Relaxed structures: GaB4P5

Biaxial strain was applied to GaB4P5 in the (001) plane. Positive strain is tensile. Indices refer to the conventional cell of the ordered crystal (Cm). On the cubic axes of the simpler crystal in which B and Ga aren't told apart, (001) is of the type {311}. The atoms and the rest of the lattice relaxed, so that the only stress is the imposed one.

GaB4P5 (Cm), -1.2% biaxial strain in the (001) plane, relaxed in PBEsol (VASP):
{"group": "Cm", "cell": {"a": 10.868, "b": 3.262, "c": 8.164, "beta": 118.36}, "sites": [["B", "2a", 0.1072, 0.5, 0.4188], ["B", "2a", 0.1923, 0, 0.7938], ["B", "2a", 0.307, 0.5, 0.2052], ["B", "2a", 0.3945, 0, 0.5799], ["Ga", "2a", 0.498, 0.5, 0.9972], ["P", "2a", 0.1245, 0.5, 0.1925], ["P", "2a", 0.2044, 0, 0.5588], ["P", "2a", 0.2744, 0.5, 0.9445], ["P", "2a", 0.4053, 0, 0.3447], ["P", "2a", 0.4923, 0.5, 0.7145]]}

GaB4P5 (Cm), +1.2% biaxial strain in the (001) plane, relaxed in PBEsol (VASP):
{"group": "Cm", "cell": {"a": 11.132, "b": 3.341, "c": 8.168, "beta": 119.49}, "sites": [["B", "2a", 0.1071, 0.5, 0.4179], ["B", "2a", 0.1918, 0, 0.7937], ["B", "2a", 0.3063, 0.5, 0.2057], ["B", "2a", 0.3949, 0, 0.5812], ["Ga", "2a", 0.4974, 0.5, 0.9984], ["P", "2a", 0.1244, 0.5, 0.1906], ["P", "2a", 0.2044, 0, 0.5582], ["P", "2a", 0.2752, 0.5, 0.9443], ["P", "2a", 0.4052, 0, 0.3448], ["P", "2a", 0.4932, 0.5, 0.7153]]}

GaB4P5 (Cm), +2.4% biaxial strain in the (001) plane, relaxed in PBEsol (VASP):
{"group": "Cm", "cell": {"a": 11.264, "b": 3.381, "c": 8.173, "beta": 120.04}, "sites": [["B", "2a", 0.1071, 0.5, 0.4174], ["B", "2a", 0.1916, 0, 0.7937], ["B", "2a", 0.3059, 0.5, 0.2058], ["B", "2a", 0.3952, 0, 0.5818], ["Ga", "2a", 0.4972, 0.5, 0.999], ["P", "2a", 0.1244, 0.5, 0.1897], ["P", "2a", 0.2044, 0, 0.5579], ["P", "2a", 0.2755, 0.5, 0.9442], ["P", "2a", 0.4051, 0, 0.3448], ["P", "2a", 0.4936, 0.5, 0.7158]]}

GaB4P5 (Cm), +2.4% biaxial strain in the (001) plane, other dimensions held, relaxed in PBEsol (VASP):
{"group": "Cm", "cell": {"a": 11.264, "b": 3.381, "c": 8.211, "beta": 119.51}, "sites": [["B", "2a", 0.1071, 0.5, 0.4173], ["B", "2a", 0.1915, 0, 0.7936], ["B", "2a", 0.3059, 0.5, 0.2057], ["B", "2a", 0.3953, 0, 0.5818], ["Ga", "2a", 0.4976, 0.5, 0.9992], ["P", "2a", 0.1243, 0.5, 0.1898], ["P", "2a", 0.2042, 0, 0.5578], ["P", "2a", 0.2755, 0.5, 0.9441], ["P", "2a", 0.405, 0, 0.3448], ["P", "2a", 0.4935, 0.5, 0.7158]]}
